Relaxed structures: SrS

Hydrostatic pressure was applied to SrS. The atoms and the lattice relaxed at each pressure.

SrS (Fm-3m), at 1.5 GPa, relaxed in r2SCAN (VASP):
{"group": "Fm-3m", "cell": {"a": 5.992}, "sites": [["S", "4b", 0, 0, 0.5], ["Sr", "4a", 0, 0, 0]]}

SrS (Fm-3m), at 1.5 GPa, relaxed in PBEsol (Quantum ESPRESSO):
{"group": "Fm-3m", "cell": {"a": 5.915}, "sites": [["S", "4b", 0, 0, 0.5], ["Sr", "4a", 0, 0, 0]]}

SrS (Fm-3m), at 3 GPa, relaxed in r2SCAN (VASP):
{"group": "Fm-3m", "cell": {"a": 5.944}, "sites": [["S", "4b", 0, 0, 0.5], ["Sr", "4a", 0, 0, 0]]}

SrS (Fm-3m), at 6 GPa, relaxed in r2SCAN (VASP):
{"group": "Fm-3m", "cell": {"a": 5.861}, "sites": [["S", "4b", 0, 0, 0.5], ["Sr", "4a", 0, 0, 0]]}
